Monoclinic SrTlO2Br from first principles

The starting structure is a calculated one from the Alexandria database (agm004999358).

How was it computed?
VASP relaxed the cell in HSE06, with PBE PAW potentials (O, Br, Sr_sv, Tl_d), a 520 eV cutoff, Gaussian smearing of 0.02 eV, 25% exact exchange screened at 0.2 1/Å, Pulay mixing, and energies, forces and stresses corrected to twice the k-points along each axis by r2SCAN's change. A copy was also relaxed with r2SCAN (VASP) and the machine-learned potential MACE-MPA-0.

Computing times, on virtual CPUs of a shared Intel Xeon server
Method | k-points | One run
HSE06 (VASP) | 2×3×2 | 5.6 min on 8 CPUs
r2SCAN (VASP) | 4×6×3 | 4.3 min on 2 CPUs
LAK (VASP) | 4×6×3 | 13 min on 2 CPUs
TASK (VASP) | 4×6×3 | 6.8 min on 2 CPUs
HSE03 (VASP) | 3×4×2 | 6.3 min on 16 CPUs
MACE-MPA-0 | n/a | under 1 s on 1 CPU
One run is the wall time to compute the 10-atom cell from scratch, at fixed geometry with those k-points, plus any analysis of its bands, orbitals and charges, which differs between methods. Semilocal runs correct the energies, forces and stresses of HSE06 (VASP) and HSE03 (VASP) for a coarse k-mesh, and a single run's time leaves them out.

Spin-orbit coupling is left out of the properties listed below, though the crystal holds Tl. The formation energy's elemental references include the Br2 molecule. The HSE06 k-mesh is coarse, which can put its gap about 0.1 eV off.

What does the calculation predict?
Band gap (eV): HSE06 gives 3.24, r2SCAN gives 2.28
Formation energy (eV/atom): HSE06 gives −1.637, r2SCAN gives −1.793, MACE-MPA-0 gives −1.726
Volume per atom (Å³): HSE06 gives 24.98, r2SCAN gives 24.87, MACE-MPA-0 gives 25.55
Bulk modulus (GPa): MACE-MPA-0 gives 32

In HSE06 the gap is indirect.

What is known of its stability?
At 0 K, PBEsol in the program VASP finds no imaginary vibration at the zone centre.

Where are the atoms?
The crystal is monoclinic (P21/m). Its primitive cell in POSCAR format:
SrTlO2Br
1.0
6.9181 0 0.0135
0 4.4146 0
-0.7048 0 8.1763
O Br Sr Tl
4 2 2 2
Direct
0.077 0.75 0.8984
0.923 0.25 0.1016
0.9666 0.75 0.3734
0.0334 0.25 0.6266
0.4566 0.75 0.2894
0.5434 0.25 0.7106
0.2051 0.75 0.6145
0.7949 0.25 0.3855
0.0561 0.75 0.1454
0.9439 0.25 0.8546